Relaxed structures: NaO3

Films of NaO3 with (010) faces were cut to different thicknesses. Each has the bulk's composition, and bare surfaces. The in-plane lattice was held at the bulk's, and all atoms relaxed.

The (010) surface of NaO3 (Imm2), 8.1 Å film, relaxed in r2SCAN:
12
Lattice="5.9161 0 0 0 3.0674 0 0 0 20.6202" pbc="T T F"
O 0.87 1.534 6.505
O 0.048 1.534 7.527
Na 2.814 1.534 7.811
O 0.702 1.534 8.719
O 3.741 0 9.194
O 2.958 0 10.31
Na 5.824 0 10.31
O 3.741 0 11.426
O 0.702 1.534 11.901
Na 2.814 1.534 12.809
O 0.048 1.534 13.094
O 0.87 1.534 14.115

The (010) surface of NaO3 (Imm2), 8.1 Å film, relaxed in PBEsol:
12
Lattice="6.0918 0 0 0 3.0974 0 0 0 20.6202" pbc="T T F"
O 0.939 1.549 6.527
O 0.091 1.549 7.523
Na 2.843 1.549 7.879
O 0.706 1.549 8.74
O 3.852 0 9.19
O 3.072 0 10.31
Na 5.946 0 10.31
O 3.852 0 11.43
O 0.706 1.549 11.88
Na 2.843 1.549 12.741
O 0.091 1.549 13.097
O 0.939 1.549 14.093

The (010) surface of NaO3 (Imm2), 10.8 Å film, relaxed in r2SCAN:
16
Lattice="5.9161 0 0 0 3.0674 0 0 0 23.3196" pbc="T T F"
O 0.867 1.534 6.504
O 0.049 1.534 7.529
Na 2.817 1.534 7.799
O 0.707 1.534 8.719
O 3.754 0 9.176
O 2.96 0 10.288
Na 5.839 0 10.322
O 3.707 0 11.401
O 0.749 1.534 11.919
O 0.002 1.534 13.032
Na 2.881 1.534 12.998
O 0.796 1.534 14.143
O 3.665 0 14.601
Na 5.776 0 15.52
O 3.007 0 15.79
O 3.825 0 16.816

The (010) surface of NaO3 (Imm2), 10.8 Å film, relaxed in PBEsol:
16
Lattice="6.0918 0 0 0 3.0974 0 0 0 23.3196" pbc="T T F"
O 0.941 1.549 6.532
O 0.094 1.549 7.53
Na 2.849 1.549 7.879
O 0.712 1.549 8.745
O 3.866 0 9.186
O 3.072 0 10.303
Na 5.965 0 10.325
O 3.814 0 11.418
O 0.768 1.549 11.902
O 0.026 1.549 13.017
Na 2.919 1.549 12.995
O 0.82 1.549 14.133
O 3.758 0 14.575
Na 5.895 0 15.441
O 3.14 0 15.79
O 3.987 0 16.788

The (010) surface of NaO3 (Imm2), 16.2 Å film, relaxed in r2SCAN:
24
Lattice="5.9161 0 0 0 3.0674 0 0 0 28.7186" pbc="T T F"
O 0.872 1.534 6.486
O 0.053 1.534 7.51
Na 2.821 1.534 7.785
O 0.708 1.534 8.7
O 3.756 0 9.164
O 2.961 0 10.276
Na 5.842 0 10.305
O 3.706 0 11.388
O 0.759 1.534 11.897
O 0.001 1.534 13.006
Na 2.896 1.534 13
O 0.759 1.534 14.114
O 3.717 0 14.605
O 2.959 0 15.712
Na 5.854 0 15.718
O 3.717 0 16.821
O 0.748 1.534 17.33
O 0.003 1.534 18.443
Na 2.884 1.534 18.413
O 0.798 1.534 19.554
O 3.666 0 20.018
Na 5.779 0 20.934
O 3.011 0 21.209
O 3.83 0 22.232

The (010) surface of NaO3 (Imm2), 16.2 Å film, relaxed in PBEsol:
24
Lattice="6.0918 0 0 0 3.0974 0 0 0 28.7186" pbc="T T F"
O 0.945 1.549 6.531
O 0.099 1.549 7.529
Na 2.853 1.549 7.88
O 0.715 1.549 8.744
O 3.871 0 9.188
O 3.076 0 10.304
Na 5.972 0 10.328
O 3.816 0 11.418
O 0.782 1.549 11.901
O 0.026 1.549 13.012
Na 2.941 1.549 13.012
O 0.781 1.549 14.123
O 3.827 0 14.596
O 3.072 0 15.707
Na 5.987 0 15.707
O 3.828 0 16.818
O 0.771 1.549 17.3
O 0.03 1.549 18.415
Na 2.926 1.549 18.391
O 0.825 1.549 19.531
O 3.761 0 19.975
Na 5.899 0 20.839
O 3.144 0 21.19
O 3.991 0 22.187
